Relaxed structures: Ti2NbAl9

In Ti2NbAl9, one Al atom in 27 (site 2 of 5) was replaced by Ga, Ge or Sn. All runs used one cell of 36 atoms, in which the atoms and the lattice relaxed.

Ti2NbAl9 (C2/m), relaxed in r2SCAN (VASP):
{"group": "C2/m", "cell": {"a": 9.395, "b": 3.822, "c": 11.468, "beta": 114.07}, "sites": [["Al", "2b", 0, 0.5, 0], ["Al", "4i", 0.0024, 0.5, 0.6691], ["Al", "4i", 0.2486, 0.5, 0.2496], ["Al", "4i", 0.2496, 0, 0.083], ["Al", "4i", 0.2498, 0, 0.4166], ["Nb", "2c", 0, 0, 0.5], ["Ti", "4i", 0.0011, 0, 0.8339]]}

Ga substituting for Al (site 2 of 5) in Ti2NbAl9 (C2/m), 1 in 27, relaxed in r2SCAN (VASP):
36
Lattice="4.6966 -5.7295 0.0019 -4.6966 -5.7295 -0.0019 4.6791 0 -10.4621" pbc="T T T"
Al 4.692 -9.543 -10.459
Al 4.692 -1.916 -10.459
Al 6.638 -7.633 -9.598
Al 1.937 -5.73 -9.596
Al 6.638 -3.826 -9.598
Ti 3.891 -7.642 -8.727
Ti 8.587 -5.73 -8.727
Ti 3.891 -3.817 -8.727
Al 1.151 -7.64 -7.85
Al 5.846 -5.73 -7.849
Al 1.151 -3.819 -7.85
Al 3.109 -9.551 -7.001
Al 3.109 -5.73 -7
Al 3.109 -1.908 -7.001
Al 5.077 -7.639 -6.103
Al 0.379 -5.73 -6.105
Al 5.077 -3.82 -6.103
Nb 2.34 -7.639 -5.228
Nb -2.355 -5.73 -5.231
Nb 2.34 -3.82 -5.228
Al -0.399 -7.643 -4.357
Al 4.301 -5.73 -4.357
Al -0.399 -3.816 -4.357
Al 1.569 -9.55 -3.459
Al 1.559 -5.73 -3.47
Al 1.569 -1.909 -3.459
Al 3.528 -7.634 -2.606
Al -1.165 -5.73 -2.611
Al 3.528 -3.825 -2.606
Ti 0.787 -7.64 -1.737
Ti -3.91 -5.73 -1.739
Ti 0.787 -3.819 -1.737
Al -1.956 -7.641 -0.872
Ga 2.738 -5.73 -0.87
Al -1.956 -3.818 -0.872
Al -0.016 -5.73 -0.002

Ga substituting for Al (site 2 of 5) in Ti2NbAl9 (C2/m), 1 in 27, relaxed in PBEsol (VASP):
36
Lattice="4.692 -5.7197 0.003 -4.692 -5.7197 -0.003 4.672 0 -10.4462" pbc="T T T"
Al 4.681 -9.528 -10.445
Al 4.681 -1.912 -10.445
Al 6.63 -7.619 -9.584
Al 1.932 -5.72 -9.582
Al 6.63 -3.821 -9.584
Ti 3.886 -7.628 -8.714
Ti 8.576 -5.72 -8.713
Ti 3.886 -3.811 -8.714
Al 1.148 -7.627 -7.84
Al 5.839 -5.72 -7.837
Al 1.148 -3.812 -7.84
Al 3.106 -9.534 -6.992
Al 3.106 -5.72 -6.991
Al 3.106 -1.905 -6.992
Al 5.069 -7.626 -6.094
Al 0.377 -5.72 -6.096
Al 5.069 -3.813 -6.094
Nb 2.336 -7.626 -5.22
Nb -2.354 -5.72 -5.224
Nb 2.336 -3.814 -5.22
Al -0.399 -7.63 -4.35
Al -0.399 -3.81 -4.35
Al 4.297 -5.72 -4.349
Al 1.565 -9.533 -3.452
Al 1.559 -5.72 -3.461
Al 1.565 -1.906 -3.452
Al 3.524 -7.619 -2.599
Al -1.164 -5.72 -2.607
Al 3.524 -3.82 -2.599
Ti 0.786 -7.627 -1.734
Ti -3.908 -5.72 -1.738
Ti 0.786 -3.812 -1.734
Al -1.955 -7.627 -0.871
Ga 2.736 -5.72 -0.868
Al -1.955 -3.812 -0.871
Al -0.011 -5.72 -0.001

Ge substituting for Al (site 2 of 5) in Ti2NbAl9 (C2/m), 1 in 27, relaxed in r2SCAN (VASP):
36
Lattice="4.6906 -5.7263 -0.0036 -4.6906 -5.7263 0.0036 4.6854 0 -10.4751" pbc="T T T"
Al 4.741 -9.513 -10.459
Al 4.741 -1.94 -10.459
Al 6.641 -7.632 -9.602
Al 1.939 -5.726 -9.604
Al 6.641 -3.82 -9.602
Ti 8.579 -5.726 -8.767
Ti 3.894 -7.638 -8.735
Ti 3.894 -3.814 -8.735
Al 5.844 -5.726 -7.859
Al 1.158 -7.635 -7.849
Al 1.158 -3.818 -7.849
Al 3.115 -9.549 -7.011
Al 3.114 -5.726 -7.006
Al 3.115 -1.903 -7.011
Al 5.077 -7.633 -6.114
Al 0.38 -5.726 -6.118
Al 5.077 -3.819 -6.114
Nb 2.345 -7.636 -5.232
Nb -2.346 -5.726 -5.23
Nb 2.345 -3.816 -5.232
Al -0.393 -7.638 -4.363
Al 4.304 -5.726 -4.363
Al -0.393 -3.815 -4.363
Al 1.568 -9.544 -3.458
Al 1.527 -5.726 -3.512
Al 1.568 -1.908 -3.458
Al 3.533 -7.637 -2.618
Al -1.165 -5.726 -2.614
Al 3.533 -3.815 -2.618
Ti 0.802 -7.616 -1.738
Ti 5.457 -5.726 -1.735
Ti 0.802 -3.837 -1.738
Al -1.95 -7.638 -0.874
Ge 2.738 -5.726 -0.877
Al -1.95 -3.814 -0.874
Al -0.064 -5.726 -0.002

Ge substituting for Al (site 2 of 5) in Ti2NbAl9 (C2/m), 1 in 27, relaxed in PBEsol (VASP):
36
Lattice="4.6854 -5.7176 -0.0024 -4.6854 -5.7176 0.0024 4.6773 0 -10.4584" pbc="T T T"
Al 4.724 -9.5 -10.446
Al 4.724 -1.936 -10.446
Al 6.631 -7.621 -9.587
Al 1.934 -5.718 -9.589
Al 6.631 -3.814 -9.587
Ti 8.566 -5.718 -8.753
Ti 3.887 -7.627 -8.721
Ti 3.887 -3.809 -8.721
Al 1.154 -7.623 -7.838
Al 5.836 -5.718 -7.846
Al 1.154 -3.812 -7.838
Al 3.111 -9.534 -7.001
Al 3.11 -5.718 -6.997
Al 3.111 -1.901 -7.001
Al 5.069 -7.622 -6.104
Al 0.378 -5.718 -6.108
Al 5.069 -3.813 -6.104
Nb 2.341 -7.625 -5.224
Nb -2.345 -5.718 -5.223
Nb 2.341 -3.81 -5.224
Al -0.393 -7.626 -4.357
Al 4.299 -5.718 -4.355
Al -0.393 -3.809 -4.357
Al 1.564 -9.53 -3.451
Al 1.532 -5.718 -3.501
Al 1.564 -1.905 -3.451
Al 3.528 -7.625 -2.612
Al -1.163 -5.718 -2.609
Al 3.528 -3.81 -2.612
Ti 0.802 -7.604 -1.735
Ti 5.449 -5.718 -1.731
Ti 0.802 -3.832 -1.735
Al -1.948 -7.626 -0.873
Ge 2.734 -5.718 -0.875
Al -1.948 -3.809 -0.873
Al -0.056 -5.718 0.001

Sn substituting for Al (site 2 of 5) in Ti2NbAl9 (C2/m), 1 in 27, relaxed in r2SCAN (VASP):
36
Lattice="4.7123 -5.7506 -0.0024 -4.7123 -5.7506 0.0024 4.7042 0 -10.5251" pbc="T T T"
Al 4.784 -9.55 -10.489
Al 4.784 -1.951 -10.489
Al 6.651 -7.707 -9.595
Al 1.947 -5.751 -9.644
Al 6.651 -3.794 -9.595
Ti 3.908 -7.669 -8.767
Ti 3.908 -3.832 -8.767
Ti 3.915 0 -8.76
Al 1.158 -7.656 -7.867
Al 5.868 -5.751 -7.899
Al 1.158 -3.846 -7.867
Al 3.126 -9.585 -7.036
Al 3.136 -5.751 -7.034
Al 3.126 -1.916 -7.036
Al 0.38 -5.751 -6.152
Al 5.1 -7.661 -6.143
Al 5.1 -3.841 -6.143
Nb 2.356 -7.669 -5.263
Nb -2.358 -5.751 -5.262
Nb 2.356 -3.832 -5.263
Al -0.392 -7.66 -4.405
Al 4.318 -5.751 -4.381
Al -0.392 -3.841 -4.405
Al 1.505 -5.751 -3.558
Al 1.579 -9.586 -3.489
Al 1.579 -1.915 -3.489
Al 3.569 -7.716 -2.68
Al 3.569 -3.785 -2.68
Al -1.178 -5.751 -2.632
Ti 0.783 -7.673 -1.762
Ti -3.907 -5.751 -1.752
Ti 0.783 -3.828 -1.762
Al -1.956 -7.685 -0.878
Sn 2.751 -5.751 -0.881
Al -1.956 -3.817 -0.878
Al -0.104 -5.751 -0.008

Sn substituting for Al (site 2 of 5) in Ti2NbAl9 (C2/m), 1 in 27, relaxed in PBEsol (VASP):
36
Lattice="4.7067 -5.741 -0.0009 -4.7067 -5.741 0.0009 4.6953 0 -10.5065" pbc="T T T"
Al 4.765 -9.534 -10.475
Al 4.765 -1.948 -10.475
Al 6.641 -7.694 -9.579
Al 1.94 -5.741 -9.629
Al 6.641 -3.788 -9.579
Ti 3.9 -7.656 -8.751
Ti 3.9 -3.826 -8.751
Ti 8.613 -5.741 -8.748
Al 1.154 -7.642 -7.856
Al 5.859 -5.741 -7.885
Al 1.154 -3.84 -7.856
Al 3.122 -9.569 -7.025
Al 3.131 -5.741 -7.023
Al 3.122 -1.913 -7.025
Al 5.091 -7.648 -6.132
Al 0.377 -5.741 -6.141
Al 5.091 -3.834 -6.132
Nb 2.351 -7.656 -5.254
Nb 2.351 -3.826 -5.254
Nb 2.349 0 -5.255
Al -0.392 -7.646 -4.397
Al 4.312 -5.741 -4.372
Al -0.392 -3.836 -4.397
Al 1.575 -9.571 -3.481
Al 1.511 -5.741 -3.546
Al 1.575 -1.911 -3.481
Al 3.564 -7.703 -2.672
Al 3.564 -3.779 -2.672
Al -1.176 -5.741 -2.627
Ti 0.783 -7.659 -1.758
Ti -3.904 -5.741 -1.75
Ti 0.783 -3.823 -1.758
Al -1.954 -7.67 -0.877
Sn 2.748 -5.741 -0.879
Al -1.954 -3.812 -0.877
Al -0.095 -5.741 -0.004
